Relaxed structures: CsLiTeCl6

In CsLiTeCl6, a fraction x of the Cl atoms was replaced by Br. Every composition used one cell of 9 atoms with 6 of these sites, and the atoms and the lattice relaxed.

CsLiTeCl6 (P312), relaxed in PBEsol (GPAW):
{"group": "P312", "cell": {"a": 6.593, "c": 7.681}, "sites": [["Cl", "6l", 0.3708, 0.0011, 0.6904], ["Cs", "1a", 0, 0, 0], ["Li", "1d", "1/3", "2/3", 0.5], ["Te", "1f", "2/3", "1/3", 0.5]]}

CsLiTeCl6 (P312), relaxed in AM05 (VASP):
{"group": "P312", "cell": {"a": 6.751, "c": 7.806}, "sites": [["Cl", "6l", 0.3777, 0.0064, 0.6878], ["Cs", "1a", 0, 0, 0], ["Li", "1d", "1/3", "2/3", 0.5], ["Te", "1f", "2/3", "1/3", 0.5]]}

CsLiTeCl6 (P312), relaxed in r2SCAN (GPAW):
{"group": "P312", "cell": {"a": 6.628, "c": 7.833}, "sites": [["Cl", "6l", 0.3695, 0.0029, 0.6871], ["Cs", "1a", 0, 0, 0], ["Li", "1d", "1/3", "2/3", 0.5], ["Te", "1f", "2/3", "1/3", 0.5]]}

CsLiTeCl6 (P312), relaxed in mBEEF (VASP):
{"group": "P312", "cell": {"a": 6.691, "c": 7.794}, "sites": [["Cl", "6l", 0.3761, 0.0035, 0.6881], ["Cs", "1a", 0, 0, 0], ["Li", "1d", "1/3", "2/3", 0.5], ["Te", "1f", "2/3", "1/3", 0.5]]}

CsLiTeCl6 (P312), relaxed in HSE06 (VASP):
{"group": "P312", "cell": {"a": 6.71, "c": 7.83}, "sites": [["Cl", "6l", 0.3759, 0.0066, 0.6863], ["Cs", "1a", 0, 0, 0], ["Li", "1d", "1/3", "2/3", 0.5], ["Te", "1f", "2/3", "1/3", 0.5]]}

CsLiTeCl6 (P312), relaxed in ωB97X (VASP):
{"group": "P312", "cell": {"a": 6.654, "c": 7.729}, "sites": [["Cl", "6l", 0.3723, 0.0061, 0.6887], ["Cs", "1a", 0, 0, 0], ["Li", "1d", "1/3", "2/3", 0.5], ["Te", "1f", "2/3", "1/3", 0.5]]}

CsLiTeCl6 (P312), relaxed in BLYP+D3(BJ) (SIESTA):
{"group": "P312", "cell": {"a": 6.592, "c": 7.743}, "sites": [["Cl", "6l", 0.0102, 0.374, 0.6956], ["Cs", "1a", 0, 0, 0], ["Li", "1d", "1/3", "2/3", 0.5], ["Te", "1f", "2/3", "1/3", 0.5]]}

CsLiTeBr2Cl4 (C2), relaxed in HSE06 (VASP):
{"group": "C2", "cell": {"a": 6.889, "b": 11.718, "c": 7.927, "beta": 92.95}, "sites": [["Br", "4c", 0.2158, 0.8118, 0.7218], ["Cl", "4c", 0.1538, 0.4903, 0.671], ["Cl", "4c", 0.2063, 0.1854, 0.674], ["Cs", "2a", 0, 0.0396, 0], ["Li", "2b", 0, 0.6559, 0.5], ["Te", "2b", 0, 0.3294, 0.5]]}

CsLiTeBr2Cl4 (C2), relaxed in BLYP+D3(BJ) (SIESTA):
{"group": "C2", "cell": {"a": 6.857, "b": 11.468, "c": 7.625, "beta": 93.04}, "sites": [["Br", "4c", 0.2189, 0.8054, 0.7494], ["Cl", "4c", 0.1667, 0.498, 0.6731], ["Cl", "4c", 0.2294, 0.1837, 0.692], ["Cs", "2a", 0, 0.0371, 0], ["Li", "2b", 0, 0.6617, 0.5], ["Te", "2b", 0, 0.3269, 0.5]]}

CsLiTeBr4Cl2 (C2), relaxed in PBEsol (GPAW):
{"group": "C2", "cell": {"a": 6.768, "b": 11.961, "c": 7.938, "beta": 92.41}, "sites": [["Br", "4c", 0.1162, 0.4961, 0.2964], ["Br", "4c", 0.1676, 0.8147, 0.2969], ["Cl", "4c", 0.1745, 0.1811, 0.3288], ["Cs", "2a", 0, 0.0262, 0], ["Li", "2b", 0, 0.3258, 0.5], ["Te", "2b", 0, 0.6642, 0.5]]}

CsLiTeBr4Cl2 (C2), relaxed in AM05 (VASP):
{"group": "C2", "cell": {"a": 6.93, "b": 12.226, "c": 8.054, "beta": 92.13}, "sites": [["Br", "4c", 0.1128, 0.4992, 0.2994], ["Br", "4c", 0.1685, 0.8115, 0.2993], ["Cl", "4c", 0.182, 0.1823, 0.3302], ["Cs", "2a", 0, 0.026, 0], ["Li", "2b", 0, 0.3234, 0.5], ["Te", "2b", 0, 0.6646, 0.5]]}

CsLiTeBr4Cl2 (C2), relaxed in BLYP+D3(BJ) (SIESTA):
{"group": "C2", "cell": {"a": 6.776, "b": 11.993, "c": 7.818, "beta": 92.51}, "sites": [["Br", "4c", 0.1084, 0.4893, 0.2816], ["Br", "4c", 0.1682, 0.8138, 0.2803], ["Cl", "4c", 0.161, 0.184, 0.3278], ["Cs", "2a", 0, 0.0335, 0], ["Li", "2b", 0, 0.3293, 0.5], ["Te", "2b", 0, 0.6629, 0.5]]}

CsLiTeBr5Cl (P1), relaxed in PBEsol (GPAW):
9
Lattice="6.9949 -0.0157 0.1654 -3.5107 5.9016 -0.0625 0.1897 0.0265 8.0301" pbc="T T T"
Cs 3.31 5.881 0.233
Br -2.006 3.683 2.325
Br 1.471 2.191 2.446
Cl 4.48 0.002 2.707
Li 0.119 3.967 3.985
Te 3.607 1.966 4.103
Br 2.33 3.824 5.58
Br -0.93 5.902 5.573
Br 5.8 2.12 5.684

CsLiTeBr5Cl (P1), relaxed in HSE06 (VASP):
9
Lattice="7.1257 -0.0226 0.1695 -3.5821 6.016 -0.0566 0.1952 0.0371 8.1472" pbc="T T T"
Cs 3.359 5.992 0.243
Br -2.072 3.728 2.383
Br 1.53 2.224 2.515
Cl 4.544 0.024 2.773
Li 0.122 4.07 4.052
Te 3.673 2.001 4.16
Br 2.403 3.852 5.638
Br 2.662 0.041 5.705
Br 5.861 2.167 5.741

CsLiTeBr6 (P312), relaxed in PBEsol (GPAW):
{"group": "P312", "cell": {"a": 6.963, "c": 8.134}, "sites": [["Br", "6l", 0.0005, 0.3664, 0.6915], ["Cs", "1a", 0, 0, 0], ["Li", "1d", "1/3", "2/3", 0.5], ["Te", "1f", "2/3", "1/3", 0.5]]}

CsLiTeBr6 (P312), relaxed in AM05 (VASP):
{"group": "P312", "cell": {"a": 7.122, "c": 8.211}, "sites": [["Br", "6l", 0.3741, 0.0045, 0.6904], ["Cs", "1a", 0, 0, 0], ["Li", "1d", "1/3", "2/3", 0.5], ["Te", "1f", "2/3", "1/3", 0.5]]}

CsLiTeBr6 (P312), relaxed in r2SCAN-L (VASP):
{"group": "P312", "cell": {"a": 6.991, "c": 8.215}, "sites": [["Br", "6l", 0.0014, 0.3661, 0.6909], ["Cs", "1a", 0, 0, 0], ["Li", "1d", "1/3", "2/3", 0.5], ["Te", "1f", "2/3", "1/3", 0.5]]}

CsLiTeBr6 (P312), relaxed in mBEEF (VASP):
{"group": "P312", "cell": {"a": 7.111, "c": 8.134}, "sites": [["Br", "6l", 0.3747, 0.0034, 0.6925], ["Cs", "1a", 0, 0, 0], ["Li", "1d", "1/3", "2/3", 0.5], ["Te", "1f", "2/3", "1/3", 0.5]]}

CsLiTeBr6 (P312), relaxed in HSE06 (VASP):
{"group": "P312", "cell": {"a": 7.093, "c": 8.242}, "sites": [["Br", "6l", 0.3723, 0.0055, 0.6888], ["Cs", "1a", 0, 0, 0], ["Li", "1d", "1/3", "2/3", 0.5], ["Te", "1f", "2/3", "1/3", 0.5]]}

CsLiTeBr6 (P312), relaxed in BLYP+D3(BJ) (SIESTA):
{"group": "P312", "cell": {"a": 6.957, "c": 8.049}, "sites": [["Br", "6l", 0.0116, 0.3728, 0.7006], ["Cs", "1a", 0, 0, 0], ["Li", "1d", "1/3", "2/3", 0.5], ["Te", "1f", "2/3", "1/3", 0.5]]}
